Relaxed structures: TiRhSi

The outermost plane of Ti on both faces of a (100) film of TiRhSi was replaced by Nb, Hf or Ta. The film has 24 atoms in its cell. They relaxed, at the in-plane lattice that an earlier step gave it.

A (100) film of TiRhSi, about 12 Å thick, relaxed in PBEsol:
24
Lattice="3.7958 0 0 0 7.1913 0 0 0 25.1142" pbc="T T F"
Ti 0.949 4.874 6.913
Rh 0.949 0.341 7.319
Si 2.847 6.381 7.845
Si 0.949 2.557 8.022
Rh 2.847 4.029 8.39
Ti 2.847 1.292 9.337
Ti 0.949 5.925 9.643
Rh 0.949 3.159 10.357
Si 2.847 4.454 10.876
Si 0.949 0.915 11.146
Rh 2.847 6.733 11.614
Ti 2.847 2.308 12.419
Ti 0.949 4.884 12.695
Rh 0.949 0.459 13.5
Si 2.847 6.277 13.968
Si 0.949 2.737 14.238
Rh 2.847 4.032 14.757
Ti 2.847 1.267 15.472
Ti 0.949 5.899 15.777
Rh 0.949 3.162 16.724
Si 2.847 4.635 17.092
Si 0.949 0.81 17.269
Rh 2.847 6.85 17.795
Ti 2.847 2.318 18.202

A (100) film of TiRhSi, about 12 Å thick, relaxed in r2SCAN:
24
Lattice="3.7958 0 0 0 7.1913 0 0 0 25.1142" pbc="T T F"
Ti 0.949 4.865 6.846
Rh 0.949 0.348 7.252
Si 2.847 6.388 7.783
Si 0.949 2.556 7.986
Rh 2.847 4.031 8.344
Ti 2.847 1.285 9.31
Ti 0.949 5.928 9.603
Rh 0.949 3.154 10.33
Si 2.847 4.449 10.853
Si 0.949 0.91 11.137
Rh 2.847 6.723 11.609
Ti 2.847 2.312 12.421
Ti 0.949 4.879 12.693
Rh 0.949 0.469 13.505
Si 2.847 6.282 13.977
Si 0.949 2.742 14.261
Rh 2.847 4.037 14.784
Ti 2.847 1.264 15.511
Ti 0.949 5.907 15.804
Rh 0.949 3.161 16.77
Si 2.847 4.636 17.128
Si 0.949 0.804 17.331
Rh 2.847 6.844 17.862
Ti 2.847 2.327 18.268

A (100) film of TiRhSi, about 12 Å thick, with Nb for the outermost Ti, spin-polarized, relaxed in PBEsol:
24
Lattice="3.7958 0 0 0 7.1913 0 0 0 24.2884" pbc="T T F"
Nb 0.949 5.011 6.261
Si 2.847 6.331 7.135
Rh 0.949 0.476 7.37
Si 0.949 2.822 7.512
Rh 2.847 4.082 8.152
Ti 2.847 1.413 8.876
Ti 0.949 5.837 9.181
Rh 0.949 3.136 9.988
Si 2.847 4.462 10.514
Si 0.949 0.89 10.743
Rh 2.847 6.763 11.168
Ti 2.847 2.305 11.998
Ti 0.949 4.886 12.29
Rh 0.949 0.428 13.12
Si 2.847 6.301 13.545
Si 0.949 2.729 13.774
Rh 2.847 4.055 14.3
Ti 2.847 1.354 15.108
Ti 0.949 5.778 15.412
Rh 0.949 3.109 16.137
Si 2.847 4.37 16.777
Rh 2.847 6.715 16.919
Si 0.949 0.86 17.153
Nb 2.847 2.181 18.028

A (100) film of TiRhSi, about 12 Å thick, with Nb for the outermost Ti, spin-polarized, relaxed in r2SCAN (doubtful):
24
Lattice="3.7958 0 0 0 7.1913 0 0 0 24.2884" pbc="T T F"
Nb 0.949 4.953 6.177
Si 2.847 6.304 7.022
Rh 0.949 0.446 7.298
Si 0.949 2.796 7.508
Rh 2.847 4.075 8.124
Ti 2.847 1.384 8.839
Ti 0.949 5.827 9.107
Rh 0.949 3.126 9.983
Si 2.847 4.464 10.486
Si 0.949 0.877 10.736
Rh 2.847 6.755 11.16
Ti 2.847 2.306 11.994
Ti 0.949 4.886 12.294
Rh 0.949 0.436 13.129
Si 2.847 6.314 13.552
Si 0.949 2.727 13.802
Rh 2.847 4.066 14.306
Ti 2.847 1.364 15.181
Ti 0.949 5.807 15.449
Rh 0.949 3.117 16.165
Si 2.847 4.395 16.78
Rh 2.847 6.745 16.99
Si 0.949 0.887 17.266
Nb 2.847 2.238 18.111

A (100) film of TiRhSi, about 12 Å thick, with Hf for the outermost Ti, relaxed in PBEsol:
24
Lattice="3.7958 0 0 0 7.1913 0 0 0 24.2884" pbc="T T F"
Hf 0.949 4.848 6.316
Rh 0.949 0.334 6.858
Si 2.847 6.404 7.446
Si 0.949 2.531 7.637
Rh 2.847 4.02 7.956
Ti 2.847 1.291 8.931
Ti 0.949 5.923 9.233
Rh 0.949 3.166 9.945
Si 2.847 4.457 10.469
Si 0.949 0.913 10.728
Rh 2.847 6.732 11.202
Ti 2.847 2.305 12.004
Ti 0.949 4.887 12.285
Rh 0.949 0.459 13.086
Si 2.847 6.278 13.561
Si 0.949 2.734 13.819
Rh 2.847 4.025 14.344
Ti 2.847 1.268 15.056
Ti 0.949 5.901 15.357
Rh 0.949 3.171 16.332
Si 2.847 4.661 16.651
Si 0.949 0.788 16.842
Rh 2.847 6.857 17.431
Hf 2.847 2.344 17.972

A (100) film of TiRhSi, about 12 Å thick, with Hf for the outermost Ti, relaxed in r2SCAN:
24
Lattice="3.7958 0 0 0 7.1913 0 0 0 24.2884" pbc="T T F"
Hf 0.949 4.835 6.251
Rh 0.949 0.339 6.79
Si 2.847 6.407 7.377
Si 0.949 2.528 7.603
Rh 2.847 4.021 7.904
Ti 2.847 1.28 8.903
Ti 0.949 5.926 9.193
Rh 0.949 3.162 9.917
Si 2.847 4.452 10.447
Si 0.949 0.907 10.717
Rh 2.847 6.722 11.197
Ti 2.847 2.308 12.004
Ti 0.949 4.883 12.285
Rh 0.949 0.469 13.091
Si 2.847 6.284 13.571
Si 0.949 2.739 13.841
Rh 2.847 4.029 14.371
Ti 2.847 1.265 15.095
Ti 0.949 5.912 15.386
Rh 0.949 3.171 16.384
Si 2.847 4.663 16.686
Si 0.949 0.784 16.911
Rh 2.847 6.852 17.498
Hf 2.847 2.357 18.038

A (100) film of TiRhSi, about 12 Å thick, with Ta for the outermost Ti, relaxed in PBEsol:
24
Lattice="3.7958 0 0 0 7.1913 0 0 0 24.2884" pbc="T T F"
Ta 0.949 4.911 6.509
Rh 0.949 0.377 6.894
Si 2.847 6.425 7.433
Si 0.949 2.561 7.595
Rh 2.847 4.03 7.986
Ti 2.847 1.317 8.933
Ti 0.949 5.912 9.217
Rh 0.949 3.15 9.936
Si 2.847 4.448 10.481
Si 0.949 0.907 10.732
Rh 2.847 6.731 11.202
Ti 2.847 2.306 12.006
Ti 0.949 4.885 12.283
Rh 0.949 0.46 13.087
Si 2.847 6.284 13.556
Si 0.949 2.744 13.808
Rh 2.847 4.041 14.352
Ti 2.847 1.279 15.071
Ti 0.949 5.875 15.355
Rh 0.949 3.161 16.303
Si 2.847 4.63 16.694
Si 0.949 0.766 16.856
Rh 2.847 6.815 17.395
Ta 2.847 2.281 17.78

A (100) film of TiRhSi, about 12 Å thick, with Ta for the outermost Ti, relaxed in r2SCAN:
24
Lattice="3.7958 0 0 0 7.1913 0 0 0 24.2884" pbc="T T F"
Ta 0.949 4.906 6.449
Rh 0.949 0.396 6.836
Si 2.847 6.429 7.355
Si 0.949 2.568 7.565
Rh 2.847 4.029 7.95
Ti 2.847 1.306 8.906
Ti 0.949 5.913 9.166
Rh 0.949 3.142 9.916
Si 2.847 4.445 10.457
Si 0.949 0.899 10.724
Rh 2.847 6.721 11.196
Ti 2.847 2.309 12.007
Ti 0.949 4.882 12.281
Rh 0.949 0.47 13.093
Si 2.847 6.293 13.565
Si 0.949 2.747 13.832
Rh 2.847 4.049 14.373
Ti 2.847 1.279 15.123
Ti 0.949 5.885 15.382
Rh 0.949 3.163 16.338
Si 2.847 4.623 16.723
Si 0.949 0.763 16.933
Rh 2.847 6.795 17.452
Ta 2.847 2.285 17.839
